Relaxed structures: YN

The crystal structure of YN was changed from rocksalt to P4/nmm, wurtzite or WC type. The composition was held, and the atoms and the lattice relaxed within each structure's symmetry.

YN (P4/nmm), unstable to distortion according to a learned potential, relaxed in PBEsol (Quantum ESPRESSO):
{"group": "P4/nmm", "origin": 2, "cell": {"a": 4.213, "c": 3.375}, "sites": [["N", "2a", 0.25, 0.75, 0], ["Y", "2c", 0.25, 0.25, 0.7433]]}

YN (P63/mmc), relaxed in PBEsol (Quantum ESPRESSO):
{"group": "P6_3/mmc", "cell": {"a": 3.989, "c": 4.864}, "sites": [["N", "2c", "1/3", "2/3", 0.25], ["Y", "2d", "1/3", "2/3", 0.75]]}

YN (P-6m2), unstable to distortion according to a learned potential, relaxed in PBEsol (Quantum ESPRESSO):
{"group": "P-6m2", "cell": {"a": 3.316, "c": 3.019}, "sites": [["N", "1d", "1/3", "2/3", 0.5], ["Y", "1a", 0, 0, 0]]}
